Relaxed structures: GeSiO4

Films of GeSiO4 with (001) faces were cut to different thicknesses. Each has the bulk's composition, and bare surfaces. The in-plane lattice was held at the bulk's, and all atoms relaxed.

The (001) surface of GeSiO4 (P-421m), 16.8 Å film, relaxed in r2SCAN (VASP):
36
Lattice="4.2949 0 0 0 4.2949 0 0 0 28.3455" pbc="T T F"
O 3.041 1.254 6.442
O 1.254 3.041 6.442
Ge 0 0 6.727
Si 2.147 2.147 7.793
O 0.886 0.886 8.01
O 3.409 3.409 8.01
O 3.009 1.286 9.217
O 1.286 3.009 9.217
Si 0 0 9.343
O 0.816 0.816 10.647
Ge 2.147 2.147 10.635
O 3.479 3.479 10.647
Ge 0 0 12.129
O 2.961 1.334 12.14
O 1.334 2.961 12.14
O 0.852 0.852 13.548
Si 2.147 2.147 13.486
O 3.442 3.442 13.548
O 3 1.295 14.798
O 1.295 3 14.798
Si 0 0 14.859
O 0.813 0.813 16.206
Ge 2.147 2.147 16.216
O 3.482 3.482 16.206
Ge 0 0 17.711
O 2.963 1.331 17.698
O 1.331 2.963 17.698
Si 2.147 2.147 19.003
O 0.861 0.861 19.129
O 3.433 3.433 19.129
O 3.033 1.262 20.335
O 1.262 3.033 20.335
Si 0 0 20.552
Ge 2.147 2.147 21.618
O 0.893 0.893 21.904
O 3.402 3.402 21.904

The (001) surface of GeSiO4 (P-421m), 16.8 Å film, relaxed in PBEsol (VASP):
36
Lattice="4.3053 0 0 0 4.3053 0 0 0 28.3455" pbc="T T F"
O 3.045 1.26 6.408
O 1.26 3.045 6.408
Ge 0 0 6.703
Si 2.153 2.153 7.77
O 0.887 0.887 7.992
O 3.418 3.418 7.992
O 3.015 1.29 9.197
O 1.29 3.015 9.197
Si 0 0 9.326
O 0.817 0.817 10.636
Ge 2.153 2.153 10.621
O 3.488 3.488 10.636
Ge 0 0 12.123
O 2.967 1.338 12.132
O 1.338 2.967 12.132
O 0.854 0.854 13.547
Si 2.153 2.153 13.483
O 3.451 3.451 13.547
O 3.007 1.298 14.799
O 1.298 3.007 14.799
Si 0 0 14.862
O 0.815 0.815 16.213
Ge 2.153 2.153 16.222
O 3.491 3.491 16.213
Ge 0 0 17.725
O 2.97 1.335 17.71
O 1.335 2.97 17.71
Si 2.153 2.153 19.02
O 0.862 0.862 19.148
O 3.443 3.443 19.148
O 3.04 1.266 20.354
O 1.266 3.04 20.354
Si 0 0 20.575
Ge 2.153 2.153 21.642
O 0.893 0.893 21.937
O 3.412 3.412 21.937
